Relaxed structures: Co2ZnSn

In Co2ZnSn, a fraction x of the Sn atoms was replaced by Pb. Every composition used one cell of 12 atoms with 3 of these sites, and the atoms and the lattice relaxed.

Co2ZnSn (I4/mmm), spin-polarized, relaxed in r2SCAN:
{"group": "I4/mmm", "cell": {"a": 4.211, "c": 5.959}, "sites": [["Co", "4d", 0, 0.5, 0.25], ["Sn", "2b", 0, 0, 0.5], ["Zn", "2a", 0, 0, 0]]}

Co2ZnSn (started in I4/mmm), spin-polarized, relaxed in PBEsol:
{"group": "Immm", "cell": {"a": 4.178, "b": 4.18, "c": 5.912}, "sites": [["Co", "4j", 0, 0.5, 0.2501], ["Sn", "2c", 0, 0, 0.5], ["Zn", "2a", 0, 0, 0]]}

Co6Zn3Sn2Pb (Immm), spin-polarized, relaxed in PBEsol:
{"group": "Immm", "cell": {"a": 4.196, "b": 5.974, "c": 12.604}, "sites": [["Co", "4h", 0, 0.2569, 0.5], ["Co", "8l", 0, 0.2469, 0.1689], ["Pb", "2d", 0, 0.5, 0], ["Sn", "4j", 0, 0.5, 0.333], ["Zn", "2a", 0, 0, 0], ["Zn", "4i", 0, 0, 0.3324]]}

Co6Zn3Sn2Pb (Immm), spin-polarized, relaxed in HSE06 (doubtful):
{"group": "Immm", "cell": {"a": 4.507, "b": 6.229, "c": 13.333}, "sites": [["Co", "4h", 0, 0.2618, 0.5], ["Co", "8l", 0, 0.2335, 0.1697], ["Pb", "2d", 0, 0.5, 0], ["Sn", "4j", 0, 0.5, 0.3317], ["Zn", "2a", 0, 0, 0], ["Zn", "4i", 0, 0, 0.3379]]}

Co6Zn3SnPb2 (Immm), spin-polarized, relaxed in PBEsol:
{"group": "Immm", "cell": {"a": 4.227, "b": 5.999, "c": 12.705}, "sites": [["Co", "4h", 0, 0.2438, 0.5], ["Co", "8l", 0, 0.2537, 0.1638], ["Pb", "4j", 0, 0.5, 0.3332], ["Sn", "2d", 0, 0.5, 0], ["Zn", "2a", 0, 0, 0], ["Zn", "4i", 0, 0, 0.3346]]}

Co2ZnPb (Immm), spin-polarized, relaxed in r2SCAN:
{"group": "Immm", "cell": {"a": 4.303, "b": 4.306, "c": 6.088}, "sites": [["Co", "4j", 0, 0.5, 0.2502], ["Pb", "2c", 0, 0, 0.5], ["Zn", "2a", 0, 0, 0]]}

Co2ZnPb (Immm), spin-polarized, relaxed in PBEsol:
{"group": "Immm", "cell": {"a": 4.261, "b": 4.262, "c": 6.025}, "sites": [["Co", "4j", 0, 0.5, 0.25], ["Pb", "2c", 0, 0, 0.5], ["Zn", "2a", 0, 0, 0]]}
